Relaxed structures: GdV6Sn6

In GdV6Sn6, one Sn atom in 18 (6-fold site) was replaced by Pb or Bi. All runs used one cell of 39 atoms, in which the atoms and the lattice relaxed.

GdV6Sn6 (P6/mmm), spin-polarized, relaxed in PBEsol:
{"group": "P6/mmm", "cell": {"a": 5.441, "c": 9.148}, "sites": [["Gd", "1a", 0, 0, 0], ["Sn", "2c", "1/3", "2/3", 0], ["Sn", "2d", "1/3", "2/3", 0.5], ["Sn", "2e", 0, 0, 0.3309], ["V", "6i", 0, 0.5, 0.2487]]}

GdV6Sn6 (P6/mmm), spin-polarized, relaxed in r2SCAN:
{"group": "P6/mmm", "cell": {"a": 5.485, "c": 9.225}, "sites": [["Gd", "1a", 0, 0, 0], ["Sn", "2c", "1/3", "2/3", 0], ["Sn", "2d", "1/3", "2/3", 0.5], ["Sn", "2e", 0, 0, 0.331], ["V", "6i", 0, 0.5, 0.2488]]}

Pb substituting for Sn (6-fold site) in GdV6Sn6 (P6/mmm), 1 in 18, spin-polarized, relaxed in PBEsol:
{"group": "P-62m", "cell": {"a": 9.435, "c": 9.16}, "sites": [["Gd", "3f", 0, 0.6657, 0], ["Pb", "1a", 0, 0, 0], ["Sn", "1b", 0, 0, 0.5], ["Sn", "2c", "1/3", "2/3", 0], ["Sn", "2d", "1/3", "2/3", 0.5], ["Sn", "3f", 0, 0.3348, 0], ["Sn", "3g", 0, 0.3342, 0.5], ["Sn", "6i", 0, 0.6668, 0.3307], ["V", "6i", 0, 0.1694, 0.2501], ["V", "12l", 0.1658, 0.4992, 0.2488]]}

Pb substituting for Sn (6-fold site) in GdV6Sn6 (P6/mmm), 1 in 18, spin-polarized, relaxed in r2SCAN:
{"group": "P-62m", "cell": {"a": 9.511, "c": 9.236}, "sites": [["Gd", "3f", 0, 0.6658, 0], ["Pb", "1a", 0, 0, 0], ["Sn", "1b", 0, 0, 0.5], ["Sn", "2c", "1/3", "2/3", 0], ["Sn", "2d", "1/3", "2/3", 0.5], ["Sn", "3f", 0, 0.3349, 0], ["Sn", "3g", 0, 0.3342, 0.5], ["Sn", "6i", 0, 0.6668, 0.3308], ["V", "6i", 0, 0.1694, 0.2503], ["V", "12l", 0.1658, 0.4992, 0.249]]}

Bi substituting for Sn (6-fold site) in GdV6Sn6 (P6/mmm), 1 in 18, spin-polarized, relaxed in PBEsol:
{"group": "P-62m", "cell": {"a": 9.443, "c": 9.149}, "sites": [["Bi", "1a", 0, 0, 0], ["Gd", "3f", 0, 0.6666, 0], ["Sn", "1b", 0, 0, 0.5], ["Sn", "2c", "1/3", "2/3", 0], ["Sn", "2d", "1/3", "2/3", 0.5], ["Sn", "3f", 0, 0.3376, 0], ["Sn", "3g", 0, 0.3341, 0.5], ["Sn", "6i", 0, 0.6667, 0.332], ["V", "6i", 0, 0.1703, 0.2495], ["V", "12l", 0.166, 0.4991, 0.2489]]}

Bi substituting for Sn (6-fold site) in GdV6Sn6 (P6/mmm), 1 in 18, spin-polarized, relaxed in r2SCAN:
{"group": "P-62m", "cell": {"a": 9.521, "c": 9.222}, "sites": [["Bi", "1a", 0, 0, 0], ["Gd", "3f", 0, 0.6668, 0], ["Sn", "1b", 0, 0, 0.5], ["Sn", "2c", "1/3", "2/3", 0], ["Sn", "2d", "1/3", "2/3", 0.5], ["Sn", "3f", 0, 0.3379, 0], ["Sn", "3g", 0, 0.3342, 0.5], ["Sn", "6i", 0, 0.6667, 0.3323], ["V", "6i", 0, 0.1704, 0.2496], ["V", "12l", 0.1658, 0.499, 0.249]]}
